Relaxed structures: Tb2BiO2

Films of Tb2BiO2 with (100) faces were cut to different thicknesses. Each has the bulk's composition, and bare surfaces. The in-plane lattice was held at the bulk's, and all atoms relaxed.

The (100) surface of Tb2BiO2 (I4/mmm), 5.8 Å film, spin-polarized, relaxed in PBEsol:
15
Lattice="13.2303 0 0 0 3.8481 0 0 0 16.8481" pbc="T T F"
O 3.09 0 6.44
O 10.14 0 6.44
Tb 2.143 1.924 6.582
Tb 11.088 1.924 6.582
Bi 6.615 1.924 6.933
Bi 0 0 8.424
Tb 4.307 0 8.424
Tb 8.924 0 8.424
O 3.186 1.924 8.424
O 10.044 1.924 8.424
Bi 6.615 1.924 9.915
Tb 2.143 1.924 10.266
Tb 11.088 1.924 10.266
O 3.09 0 10.408
O 10.14 0 10.408

The (100) surface of Tb2BiO2 (I4/mmm), 7.7 Å film, spin-polarized, relaxed in PBEsol:
20
Lattice="13.2303 0 0 0 3.8481 0 0 0 18.7721" pbc="T T F"
O 2.961 0 6.444
O 10.27 0 6.444
Tb 2.018 1.924 6.708
Tb 11.213 1.924 6.708
Bi 6.615 1.924 6.977
Tb 4.31 0 8.258
Tb 8.921 0 8.258
O 3.214 1.924 8.448
O 10.016 1.924 8.448
Bi 0 0 8.604
Bi 6.615 1.924 10.168
O 3.401 0 10.324
O 9.829 0 10.324
Tb 2.305 1.924 10.514
Tb 10.925 1.924 10.514
Bi 0 0 11.795
Tb 4.598 0 12.064
Tb 8.633 0 12.064
O 3.655 1.924 12.328
O 9.576 1.924 12.328
